Orthorhombic Au4SSe from first principles

This crystal was derived from Ag4SSe (Pm; itself made from Ag2S by substitution) by replacing Ag by Au.

How was it computed?
The geometry is from PBE (VASP, 500 eV cutoff) under symmetry constraints. Single-point runs followed with the hybrid HSE03 (VASP) and LDA (Quantum ESPRESSO).

Computing times, on virtual CPUs of a shared server
Method | k-points | One run
PBE (VASP) | 3×6×6 | not given
LDA (Quantum ESPRESSO) | 3×6×6 | 11 min on 1 CPU
HSE03 (VASP) | 2×3×3 | not given
One run is the wall time to compute the 6-atom cell from scratch, at fixed geometry with those k-points, plus any analysis of its bands, orbitals and charges, which differs between methods.

The cell's proportions changed by 28% as it relaxed. A machine-learned potential finds that this structure, once disturbed, distorts and gains at least 30 meV per atom. Relaxed with PBE (GPAW) in place of PBE (VASP), this cell has proportions that differ by 6%, so its geometry is uncertain. The formation energy's elemental references include the S8 molecule.

Where are the atoms?
The crystal is orthorhombic (Amm2). Its primitive cell in POSCAR format:
Au4SSe
1.0
0 7.3269 0
-5.0806 0 0.6388
-2.4857 0 4.4769
S Se Au
1 1 4
Direct
0 0.3349 0.3349
0.5 0.6815 0.6815
0 0.9096 0.9096
0.5 0.0699 0.0699
0.7549 0.502 0.502
0.2451 0.502 0.502

What does the calculation predict?
Property | Method and value
Band gap (eV) | PBE gives 0.16, HSE03 gives 0.90, LDA gives 0.05
Formation energy (eV/atom) | PBE gives 0.057
Volume per atom (Å³) | PBE gives 25.84
Highest TO phonon at Γ (cm⁻¹) | PBE gives 290

The PBE gap is so narrow that the bands may be crossed or inverted. PBEsol+D3 in the program GPAW has no result, as it relaxes the parent to another structure. Local-orbital PBE+D3(BJ) in the program CP2K has no result, as it relaxes the parent to another structure.

What is known of its stability?
At 0 K, PBE finds it unstable, with imaginary vibration at the zone centre (down to 79i cm⁻¹). In PBE it is unstable against its elements.